Relaxed structures: HfSSe

The amount of As in HfSSe was varied, by putting it in place of one S atom (site 1 of 4) in cells of 24 and 12 atoms. In each cell the atoms and the lattice relaxed.

As substituting for S (site 1 of 4) in HfSSe (Pm), 12.5% As, relaxed in PBE+D3(BJ) (GPAW):
24
Lattice="6.3402 3.6663 0.0083 -6.3402 3.6663 -0.0083 0.0169 -3.6663 11.7354" pbc="T T T"
S 2.103 5.499 1.381
As 2.117 1.833 1.595
Se -1.055 3.673 1.552
Se 5.285 3.659 1.56
Se 1.076 0.015 4.282
Se -2.103 1.833 4.318
Se 4.219 1.833 4.311
Se 1.076 3.652 4.282
Hf -3.179 0.001 5.938
Hf 3.161 -0.001 5.946
Hf -6.315 1.833 5.876
Hf 0.021 1.833 5.913
S -4.233 1.833 7.328
S 2.119 1.833 7.35
Se -1.041 -0.011 7.507
Se -1.041 3.677 7.507
S -5.272 -0.003 10.228
S 1.068 0.003 10.237
S -2.088 -1.833 10.259
S -2.087 1.833 10.257
Hf 0.038 -1.833 11.656
Hf -3.174 0 11.666
Hf 3.167 0 11.674
Hf 0.035 1.833 11.665

As substituting for S (site 1 of 4) in HfSSe (Pm), 25% As, relaxed in PBE+D3(BJ) (GPAW):
12
Lattice="0 3.6272 0 6.335 0 0.0125 -0.0241 0 -11.7942" pbc="T T T"
Se 5.251 0 -10.233
As 2.075 1.814 -10.155
Se 1.066 0 -7.501
Se 4.21 1.814 -7.456
Hf 0.002 1.814 -5.867
Hf 3.139 0 -5.82
S 2.084 1.814 -4.412
Se 5.273 0 -4.238
S 1.052 0 -1.529
S 4.216 1.814 -1.501
Hf 3.164 0 -0.096
Hf 0.023 1.814 -0.101
